Relaxed structures: Sr2TiSnO6

In Sr2TiSnO6, every Ti atom was replaced by Mn or Nb. Each began in the structure of Sr2TiSnO6, and the atoms and the lattice relaxed within its symmetry.

Sr2TiSnO6 (I4/m), relaxed in PBEsol+U (VASP):
{"group": "I4/m", "cell": {"a": 5.607, "c": 8.078}, "sites": [["O", "4e", 0, 0, 0.245], ["O", "8h", 0.1988, 0.709, 0], ["Sn", "2b", 0, 0, 0.5], ["Sr", "4d", 0, 0.5, 0.25], ["Ti", "2a", 0, 0, 0]]}

Sr2TiSnO6 (I4/m), relaxed in SOGGA (VASP):
{"group": "I4/m", "cell": {"a": 5.575, "c": 8.015}, "sites": [["O", "4e", 0, 0, 0.2438], ["O", "8h", 0.2014, 0.7141, 0], ["Sn", "2b", 0, 0, 0.5], ["Sr", "4d", 0, 0.5, 0.25], ["Ti", "2a", 0, 0, 0]]}

Sr2TiSnO6 (I4/m), relaxed in r2SCAN+rVV10 (our DFT code):
{"group": "I4/m", "cell": {"a": 5.581, "c": 8.009}, "sites": [["O", "4e", 0, 0, 0.2445], ["O", "8h", 0.2053, 0.7167, 0], ["Sn", "2b", 0, 0, 0.5], ["Sr", "4d", 0, 0.5, 0.25], ["Ti", "2a", 0, 0, 0]]}

Sr2TiSnO6 (I4/m), relaxed in revM06 (VASP):
{"group": "I4/m", "cell": {"a": 5.602, "c": 7.998}, "sites": [["O", "4e", 0, 0, 0.2444], ["O", "8h", 0.2145, 0.726, 0], ["Sn", "2b", 0, 0, 0.5], ["Sr", "4d", 0, 0.5, 0.25], ["Ti", "2a", 0, 0, 0]]}

Sr2MnSnO6 (I4/m), spin-polarized, relaxed in r2SCAN (our DFT code):
{"group": "I4/m", "cell": {"a": 5.519, "c": 7.928}, "sites": [["Mn", "2a", 0, 0, 0], ["O", "4e", 0, 0, 0.2412], ["O", "8h", 0.2046, 0.7223, 0], ["Sn", "2b", 0, 0, 0.5], ["Sr", "4d", 0, 0.5, 0.25]]}

Sr2MnSnO6 (I4/m), spin-polarized, relaxed in SOGGA (VASP):
{"group": "I4/m", "cell": {"a": 5.491, "c": 7.932}, "sites": [["Mn", "2a", 0, 0, 0], ["O", "4e", 0, 0, 0.2404], ["O", "8h", 0.1983, 0.7176, 0], ["Sn", "2b", 0, 0, 0.5], ["Sr", "4d", 0, 0.5, 0.25]]}

Sr2MnSnO6 (I4/m), spin-polarized, relaxed in r2SCAN+rVV10 (our DFT code):
{"group": "I4/m", "cell": {"a": 5.502, "c": 7.907}, "sites": [["Mn", "2a", 0, 0, 0], ["O", "4e", 0, 0, 0.2412], ["O", "8h", 0.2045, 0.7222, 0], ["Sn", "2b", 0, 0, 0.5], ["Sr", "4d", 0, 0.5, 0.25]]}

Sr2MnSnO6 (I4/m), spin-polarized, relaxed in revM06 (VASP):
{"group": "I4/m", "cell": {"a": 5.537, "c": 7.899}, "sites": [["Mn", "2a", 0, 0, 0], ["O", "4e", 0, 0, 0.2413], ["O", "8h", 0.2154, 0.7326, 0], ["Sn", "2b", 0, 0, 0.5], ["Sr", "4d", 0, 0.5, 0.25]]}

Sr2NbSnO6 (I4/m), unstable to distortion according to a learned potential, relaxed in r2SCAN (our DFT code):
{"group": "I4/m", "cell": {"a": 5.727, "c": 8.318}, "sites": [["Nb", "2a", 0, 0, 0], ["O", "4e", 0, 0, 0.2398], ["O", "8h", 0.18, 0.6959, 0], ["Sn", "2b", 0, 0, 0.5], ["Sr", "4d", 0, 0.5, 0.25]]}

Sr2NbSnO6 (I4/m), unstable to distortion according to a learned potential, relaxed in PBEsol+U (VASP):
{"group": "I4/m", "cell": {"a": 5.731, "c": 8.357}, "sites": [["Nb", "2a", 0, 0, 0], ["O", "4e", 0, 0, 0.2401], ["O", "8h", 0.1748, 0.6924, 0], ["Sn", "2b", 0, 0, 0.5], ["Sr", "4d", 0, 0.5, 0.25]]}

Sr2NbSnO6 (I4/m), unstable to distortion according to a learned potential, relaxed in SOGGA (VASP):
{"group": "I4/m", "cell": {"a": 5.71, "c": 8.33}, "sites": [["Nb", "2a", 0, 0, 0], ["O", "4e", 0, 0, 0.2383], ["O", "8h", 0.1736, 0.6962, 0], ["Sn", "2b", 0, 0, 0.5], ["Sr", "4d", 0, 0.5, 0.25]]}

Sr2NbSnO6 (I4/m), unstable to distortion according to a learned potential, relaxed in r2SCAN+rVV10 (our DFT code):
{"group": "I4/m", "cell": {"a": 5.687, "c": 8.233}, "sites": [["Nb", "2a", 0, 0, 0], ["O", "4e", 0, 0, 0.2429], ["O", "8h", 0.1869, 0.6931, 0], ["Sn", "2b", 0, 0, 0.5], ["Sr", "4d", 0, 0.5, 0.25]]}

Sr2NbSnO6 (I4/m), unstable to distortion according to a learned potential, relaxed in HSE06 (our DFT code):
{"group": "I4/m", "cell": {"a": 5.73, "c": 8.328}, "sites": [["Nb", "2a", 0, 0, 0], ["O", "4e", 0, 0, 0.2382], ["O", "8h", 0.1766, 0.6987, 0], ["Sn", "2b", 0, 0, 0.5], ["Sr", "4d", 0, 0.5, 0.25]]}

Sr2MnSnO6 (I4/m), held on the lattice of Sr2TiSnO6, spin-polarized, relaxed in r2SCAN (our DFT code):
{"group": "I4/m", "cell": {"a": 5.598, "c": 8.026}, "sites": [["Mn", "2a", 0, 0, 0], ["O", "4e", 0, 0, 0.2413], ["O", "8h", 0.2057, 0.7229, 0], ["Sn", "2b", 0, 0, 0.5], ["Sr", "4d", 0, 0.5, 0.25]]}

Sr2MnSnO6 (I4/m), held on the lattice of Sr2TiSnO6, spin-polarized, relaxed in PBEsol (our DFT code):
{"group": "I4/m", "cell": {"a": 5.576, "c": 8.02}, "sites": [["Mn", "2a", 0, 0, 0], ["O", "4e", 0, 0, 0.2404], ["O", "8h", 0.1986, 0.7177, 0], ["Sn", "2b", 0, 0, 0.5], ["Sr", "4d", 0, 0.5, 0.25]]}

Sr2MnSnO6 (I4/m), held on the lattice of Sr2TiSnO6, spin-polarized, relaxed in SOGGA (VASP):
{"group": "I4/m", "cell": {"a": 5.575, "c": 8.015}, "sites": [["Mn", "2a", 0, 0, 0], ["O", "4e", 0, 0, 0.2405], ["O", "8h", 0.1997, 0.7188, 0], ["Sn", "2b", 0, 0, 0.5], ["Sr", "4d", 0, 0.5, 0.25]]}

Sr2MnSnO6 (I4/m), held on the lattice of Sr2TiSnO6, spin-polarized, relaxed in r2SCAN+rVV10 (our DFT code):
{"group": "I4/m", "cell": {"a": 5.581, "c": 8.009}, "sites": [["Mn", "2a", 0, 0, 0], ["O", "4e", 0, 0, 0.2413], ["O", "8h", 0.2056, 0.723, 0], ["Sn", "2b", 0, 0, 0.5], ["Sr", "4d", 0, 0.5, 0.25]]}

Sr2MnSnO6 (I4/m), held on the lattice of Sr2TiSnO6, spin-polarized, relaxed in HSE06 (our DFT code):
{"group": "I4/m", "cell": {"a": 5.587, "c": 8.0}, "sites": [["Mn", "2a", 0, 0, 0], ["O", "4e", 0, 0, 0.241], ["O", "8h", 0.2066, 0.7244, 0], ["Sn", "2b", 0, 0, 0.5], ["Sr", "4d", 0, 0.5, 0.25]]}
